Relaxed structures: ZrPCl

One point defect at a time was put into strained ZrPCl: Cl-on-P antisite; Cl vacancy. The perfect cell has 27 atoms. Its lattice was held, and the atoms relaxed.

ZrPCl (P3m1), under +2.4% of biaxial strain in the (0001) plane, relaxed in PBE+D3(BJ):
{"group": "P3m1", "cell": {"a": 3.744, "c": 5.867}, "sites": [["Cl", "1c", "2/3", "1/3", 0.2643], ["P", "1a", 0, 0, 0.7577], ["Zr", "1b", "1/3", "2/3", 0.978]]}

A neutral Cl vacancy in ZrPCl (P3m1), under +2.4% of biaxial strain in the (0001) plane, 27-atom cell, spin-polarized, relaxed in PBE+D3(BJ):
{"group": "R3m", "cell": {"a": 11.231, "c": 17.601}, "sites": [["Cl", "3a", 0, 0, 0.5302], ["Cl", "3a", 0, 0, 0.8677], ["Cl", "18c", 0.0005, 0.3287, 0.5328], ["P", "9b", 0.2173, 0.1087, 0.0367], ["P", "9b", 0.2182, 0.1091, 0.358], ["P", "9b", 0.2194, 0.1097, 0.6974], ["Zr", "9b", 0.0939, 0.547, 0.7696], ["Zr", "9b", 0.1108, 0.5554, 0.1017], ["Zr", "9b", 0.1108, 0.5554, 0.4386]]}
